Monoclinic PdNi7 from first principles

The starting structure is that of Ni (Fm-3m), with 1/8 of the Ni replaced by Pd in one ordered arrangement.

How was it computed?
VASP relaxed the cell in PBEsol, with PBE PAW potentials (Ni, Pd), a 450 eV cutoff, Gaussian smearing of 0.1 eV. A copy was also relaxed with the machine-learned potential MACE-MPA-0.

Computing times, on virtual CPUs of a shared server
Method | k-points | One run
PBEsol (VASP) | 8×14×4 | 3.1 min on 12 CPUs
MACE-MPA-0 | n/a | under 1 s on 1 CPU
One run is the wall time to compute the 8-atom cell from scratch, at fixed geometry with those k-points, plus any analysis of its bands, orbitals and charges, which differs between methods.

The density of states is a broadened average over interpolated bands, and can be 20% or more from the value at the Fermi level itself. The spins were started parallel, and another order may lie lower.

What does the calculation predict?
Property | PBEsol | MACE-MPA-0
Formation energy (eV/atom) | 0.038 | 0.035
Spin moment per atom (μB) | 0.59 | n/a
Volume per atom (Å³) | 10.99 | 11.56
Bulk modulus (GPa) | n/a | 208
Density of states at E_F (states/eV per atom) | 1.65 | n/a

It has no band gap in PBEsol, and the states at the Fermi level are mainly Ni d.

What is known of its stability?
At 0 K, MACE-MPA-0 finds no imaginary vibration in a supercell of 64 atoms. In PBEsol it is unstable against its elements.

Where are the atoms?
The crystal is monoclinic (P2/m). Its primitive cell in fractional coordinates:
a, b, c = 4.306, 2.517, 8.246 Å; α, β, γ = 90°, 100.47°, 90°
Ni 0 0 0
Ni 0.7559 0.5 0.7599
Ni 0.2441 0.5 0.2401
Ni 0.5 0.5 0
Ni 0.2463 0 0.7556
Ni 0 0.5 0.5
Ni 0.7537 0 0.2444
Pd 0.5 0 0.5